Crystal record: AgTlS (P4/nmm)

The starting structure is a calculated one from the Open Quantum Materials Database.

Structure relaxed by r2SCAN+rVV10 in the program VASP. Also run on that structure: the hybrid HSE06 (VASP). Relaxed separately: rev-vdW-DF2 (VASP) and LDA (GPAW).

Computing times, on virtual CPUs of a shared Intel Xeon server
Method | k-points | One run
r2SCAN+rVV10 (VASP) | 6×6×3 | not given
rev-vdW-DF2 (VASP) | 6×6×3 | not given
LDA (GPAW) | 6×6×3 | 66 s on 2 CPUs
r2SCAN (GPAW) | 6×6×3 | 2 min on 4 CPUs
HSE06 (VASP) | 5×5×3 | not given
One run is the wall time to compute the 6-atom cell from scratch, at fixed geometry with those k-points, plus any analysis of its bands, orbitals and charges, which differs between methods. Semilocal runs correct the energies, forces and stresses of HSE06 (VASP) for a coarse k-mesh, and a single run's time leaves them out.

Spin-orbit coupling is left out of the properties listed below, though the crystal holds Tl. The formation energy's elemental references include the S8 molecule. The HSE06 k-mesh is coarse, which can put its gap about 0.05 eV off.

Property | r2SCAN+rVV10 | HSE06 | rev-vdW-DF2 | LDA
Band gap (eV) | 0.74 | 1.15 | 0.42 | 0.21
Formation energy (eV/atom) | −0.301 | n/a | −0.254 | −0.201
Volume per atom (Å³) | 23.17 | n/a | 23.37 | 21.44
Bulk modulus (GPa) | n/a | n/a | 36 | n/a
Harmonic-mean electron mass (m_e) | 0.183 | 0.188 | 0.160 | n/a
Harmonic-mean hole mass (m_e) | 0.66 | 0.57 | 0.69 | n/a
Shear modulus (GPa) | n/a | n/a | 6 | n/a
Highest TO phonon at Γ (cm⁻¹) | 235 | n/a | 222 | n/a

In r2SCAN+rVV10 the gap is indirect; the valence edge is mainly S p; the conduction edge is mainly Tl p and S s. VdW-DF2 in the program VASP disagrees on the volume per atom, giving 27.17 Å³.

At 0 K, r2SCAN+rVV10 finds no imaginary vibration at the zone centre, though vdW-DF2 in the program VASP finds a vibration that is very soft or unstable.

The crystal is tetragonal (P4/nmm). Its primitive cell in extended XYZ format, in Å:
6
Lattice="4.1585 0 0 0 4.1585 0 0 0 8.0374" pbc="T T T"
S 2.079 0 6.357
S 0 2.079 1.681
Ag 0 0 0
Ag 2.079 2.079 0
Tl 2.079 0 2.802
Tl 0 2.079 5.235